Relaxed structures: Sb2SeTe2

Sheets with different numbers of (0001) layers were taken from layered Sb2SeTe2, stacked as in the bulk. Each sheet stands free in vacuum, and its atoms and in-plane lattice relaxed.

Sb2SeTe2 (R3m), relaxed in PBEsol+D3(BJ) (VASP):
{"group": "R3m", "cell": {"a": 4.134, "c": 28.45}, "sites": [["Sb", "3a", 0, 0, 0.4044], ["Sb", "3a", 0, 0, 0.5983], ["Se", "3a", 0, 0, 0.7904], ["Te", "3a", 0, 0, 0.0032], ["Te", "3a", 0, 0, 0.2037]]}

A sheet of Sb2SeTe2 (R3m), 3 layers, relaxed in rev-vdW-DF2 (Quantum ESPRESSO):
15
Lattice="4.2276 0 0 -2.1138 3.6612 0 0 0 39.9816" pbc="T T F"
Se 0 2.441 6.446
Sb 2.114 1.22 7.896
Te 0 0 9.935
Sb 0 2.441 11.968
Te 2.114 1.22 13.734
Se 0 0 16.335
Sb 0 2.441 17.821
Te 2.114 1.22 19.843
Sb 0 0 21.888
Te 0 2.441 23.647
Se 2.114 1.22 26.242
Sb 0 0 27.735
Te 0 2.441 29.749
Sb 2.114 1.22 31.791
Te 0 0 33.537

A sheet of Sb2SeTe2 (R3m), 3 layers, relaxed in PBEsol+D3(BJ) (VASP):
15
Lattice="4.1175 0 0 -2.0587 3.5659 0 0 0 39.9816" pbc="T T F"
Se 0 2.377 6.847
Sb 2.059 1.189 8.3
Te 0 0 10.3
Sb 0 2.377 12.291
Te 2.059 1.189 14.059
Se 0 0 16.375
Sb 0 2.377 17.868
Te 2.059 1.189 19.841
Sb 0 0 21.846
Te 0 2.377 23.607
Se 2.059 1.189 25.916
Sb 0 0 27.417
Te 0 2.377 29.381
Sb 2.059 1.189 31.387
Te 0 0 33.133
